Relaxed structures: In3NPSb

One point defect at a time was put into In3NPSb: Sb-on-P antisite (site 2 of 2); In vacancy (site 6 of 6); Sb vacancy (site 2 of 2). The perfect cell has 36 atoms. Its lattice was held, and the atoms relaxed.

A neutral Sb-on-P antisite (site 2 of 2) in In3NPSb (Cm), 36-atom cell, relaxed in r2SCAN:
36
Lattice="6.7956 -6.0749 0.035 -6.7956 -6.0749 -0.035 4.8867 0 -10.6443" pbc="T T T"
P 2.543 -4.016 -10.555
Sb 2.53 -8.1 -10.457
P 9.338 -6.109 -10.52
In 2.071 -2.025 -9.136
In 2 -5.878 -9.007
In 8.795 -4.247 -8.972
Sb 6.162 -8.1 -8.474
Sb -0.711 -6.054 -8.5
Sb 6.084 -4.071 -8.465
Sb 3.038 -2.025 -6.568
Sb 3.031 -10.127 -6.503
In -0.99 -8.1 -6.521
Sb 3.031 -6.072 -6.503
In 5.794 -6.089 -6.483
In -1.002 -4.035 -6.518
In 2.009 -8.1 -4.976
In 8.82 -6.088 -4.953
In 2.024 -4.037 -4.988
N -0.103 -8.1 -4.513
N 6.698 -6.082 -4.486
N -0.098 -4.043 -4.521
In -0.532 -10.127 -3.499
In -0.532 -6.073 -3.499
In -0.579 -2.025 -3.511
P 3.636 -8.1 -3.058
P -3.132 -6.094 -3.119
P 3.664 -4.031 -3.084
In 2.707 -2.025 -1.881
In 2.829 -10.158 -1.828
In 2.829 -6.042 -1.828
N 0.649 -10.156 -1.616
N 0.649 -6.044 -1.616
N 0.546 -2.025 -1.611
In 0.261 -8.1 -0.65
In 6.914 -6.071 -0.563
In 0.118 -4.054 -0.598

A neutral Sb-on-P antisite (site 2 of 2) in In3NPSb (Cm), 36-atom cell, relaxed in PBEsol:
36
Lattice="6.7535 -6.0211 0.0315 -6.7535 -6.0211 -0.0315 4.8618 0 -10.6404" pbc="T T T"
P 2.524 -3.985 -10.559
P 9.278 -6.05 -10.527
Sb 2.518 -8.028 -10.448
In 2.03 -2.007 -9.149
In 1.956 -5.821 -9.005
In 8.71 -4.215 -8.973
Sb 6.085 -8.028 -8.471
Sb -0.749 -6 -8.488
Sb 6.004 -4.035 -8.457
Sb 3.029 -2.007 -6.597
Sb 3.031 -10.036 -6.525
In -0.968 -8.028 -6.491
Sb 3.031 -6.02 -6.525
In 5.785 -6.039 -6.457
In -0.969 -3.996 -6.489
In 2.008 -8.028 -4.968
In 2.028 -4 -4.98
In 8.782 -6.035 -4.948
N -0.092 -8.028 -4.495
N 6.671 -6.028 -4.471
N -0.083 -4.008 -4.502
In -0.513 -10.038 -3.494
In -0.513 -6.018 -3.494
In -0.56 -2.007 -3.506
P 3.631 -8.028 -3.065
P -3.093 -6.046 -3.121
P 3.66 -3.989 -3.089
In 2.69 -2.007 -1.879
In 2.813 -10.071 -1.837
In 2.813 -5.986 -1.837
N 0.646 -10.067 -1.61
N 0.646 -5.989 -1.61
N 0.54 -2.007 -1.602
In 0.263 -8.028 -0.664
In 6.87 -6.017 -0.575
In 0.116 -4.018 -0.607

A neutral In vacancy (site 6 of 6) in In3NPSb (Cm), 36-atom cell, relaxed in r2SCAN:
35
Lattice="6.7956 -6.0749 0.035 -6.7956 -6.0749 -0.035 4.8867 0 -10.6443" pbc="T T T"
P 2.546 -8.085 -10.52
P 9.341 -6.09 -10.485
In 2.121 -5.955 -9.264
In 2.121 -2.145 -9.264
In 2.055 -10.125 -9.161
Sb -0.599 -6.024 -8.561
Sb 6.196 -8.151 -8.526
Sb 6.131 -4.05 -8.495
Sb 3.02 -6.158 -6.577
Sb 3.02 -1.942 -6.577
Sb 2.977 -10.125 -6.538
In -0.964 -8.062 -6.505
In 5.831 -6.113 -6.47
In -1.046 -4.05 -6.475
In 2.014 -4.05 -5.028
In 2.087 -8.157 -4.731
In 8.883 -6.018 -4.696
N -0.076 -8.097 -4.518
N 6.719 -6.078 -4.483
N -0.09 -4.05 -4.526
In -0.63 -10.125 -3.487
In -0.597 -6.086 -3.449
In -0.597 -2.014 -3.449
P 3.577 -4.05 -3.083
P 3.678 -8.358 -2.794
P -3.118 -5.817 -2.829
In 2.833 -6.153 -1.832
In 2.833 -1.947 -1.832
N 0.362 -10.125 -1.625
N 0.64 -6.113 -1.594
N 0.64 -1.987 -1.594
In 0.117 -8.203 -0.669
In 6.912 -5.972 -0.634
In 0.102 -4.05 -0.63
P -2.42 -4.05 -0.267

A neutral In vacancy (site 6 of 6) in In3NPSb (Cm), 36-atom cell, relaxed in PBEsol:
35
Lattice="6.7535 -6.0211 0.0315 -6.7535 -6.0211 -0.0315 4.8618 0 -10.6404" pbc="T T T"
P 2.538 -8.011 -10.508
P 9.292 -6.038 -10.476
In 2.121 -5.843 -9.315
In 2.121 -2.185 -9.315
In 1.998 -10.035 -9.149
Sb -0.586 -5.956 -8.556
Sb 6.168 -8.094 -8.525
Sb 6.036 -4.014 -8.488
Sb 2.991 -6.159 -6.609
Sb 2.991 -1.869 -6.609
Sb 2.949 -10.035 -6.534
In -0.953 -7.972 -6.48
In -1.036 -4.014 -6.453
In 5.8 -6.077 -6.449
In 2.03 -4.014 -5.075
In 2.085 -11.971 -4.666
In 2.085 -8.099 -4.666
N -0.078 -8.021 -4.493
N 6.675 -6.028 -4.461
N -0.066 -4.014 -4.52
In -0.633 -10.035 -3.471
In -0.574 -6.022 -3.438
In -0.574 -2.006 -3.438
P 3.552 -4.014 -3.096
P 3.682 -8.372 -2.715
P -3.072 -5.678 -2.747
In 2.83 -6.111 -1.831
In 2.83 -1.917 -1.831
N 0.409 -10.035 -1.634
N 0.647 -6.065 -1.579
N 0.647 -1.963 -1.579
In 0.124 -8.129 -0.663
In 6.878 -5.92 -0.631
In 0.072 -4.014 -0.638
P -2.502 -4.014 -0.495

A neutral Sb vacancy (site 2 of 2) in In3NPSb (Cm), 36-atom cell, relaxed in r2SCAN:
35
Lattice="6.7956 -6.0749 0.035 -6.7956 -6.0749 -0.035 4.8867 0 -10.6443" pbc="T T T"
P 2.495 -8.133 -10.545
P 9.291 -6.042 -10.51
P 2.747 -4.05 -10.469
In 8.015 -4.05 -9.463
In 2.048 -6.088 -9.153
In 2.048 -2.012 -9.153
Sb -0.636 -6.352 -8.385
Sb 6.16 -7.823 -8.35
Sb 2.72 -10.125 -6.932
Sb 3.088 -6.103 -6.58
In -1.145 -4.05 -6.649
Sb 3.088 -1.997 -6.58
In -0.925 -8.633 -6.433
In 5.871 -5.541 -6.398
In 1.957 -4.05 -5.061
In 2.041 -8.186 -5.011
In 8.837 -5.989 -4.976
N -0.165 -4.05 -4.601
N -0.048 -8.139 -4.422
N 6.748 -6.036 -4.387
In -0.503 -6.099 -3.483
In -0.503 -2.001 -3.483
In -0.488 -10.125 -3.332
P 3.689 -8.164 -3.113
P -3.107 -6.011 -3.148
P 3.625 -4.05 -3.109
In 2.832 -6.134 -1.872
In 2.832 -1.966 -1.872
In 2.898 -10.125 -1.705
N 0.647 -6.121 -1.583
N 0.647 -1.979 -1.583
N 0.692 -10.125 -1.432
In 0.131 -8.081 -0.46
In 0.437 -4.05 -0.454
In 6.927 -6.094 -0.425

A neutral Sb vacancy (site 2 of 2) in In3NPSb (Cm), 36-atom cell, relaxed in PBEsol:
35
Lattice="6.7535 -6.0211 0.0315 -6.7535 -6.0211 -0.0315 4.8618 0 -10.6404" pbc="T T T"
P 2.468 -8.096 -10.516
P 9.221 -5.953 -10.485
P 2.718 -4.014 -10.464
In 7.868 -4.014 -9.413
In 2.028 -6.044 -9.155
In 2.028 -1.984 -9.155
Sb -0.647 -6.299 -8.371
Sb 6.107 -7.75 -8.34
Sb 2.722 -10.035 -6.959
Sb 3.098 -6.065 -6.6
In -1.12 -4.014 -6.63
Sb 3.098 -1.963 -6.6
In -0.878 -8.559 -6.446
In 5.875 -5.49 -6.415
In 1.963 -4.014 -5.071
In 2.049 -8.127 -4.999
In 8.803 -5.923 -4.968
N -0.152 -4.014 -4.597
N -0.037 -8.068 -4.425
N 6.717 -5.981 -4.393
In -0.486 -6.045 -3.49
In -0.486 -1.983 -3.49
In -0.478 -10.035 -3.334
P 3.682 -8.088 -3.104
P -3.072 -5.962 -3.135
P 3.613 -4.014 -3.122
In 2.816 -6.072 -1.86
In 2.816 -1.956 -1.86
In 2.873 -10.035 -1.704
N 0.635 -6.062 -1.577
N 0.635 -1.967 -1.577
N 0.683 -10.035 -1.426
In 0.119 -8.012 -0.459
In 0.4 -4.014 -0.479
In 6.873 -6.038 -0.427
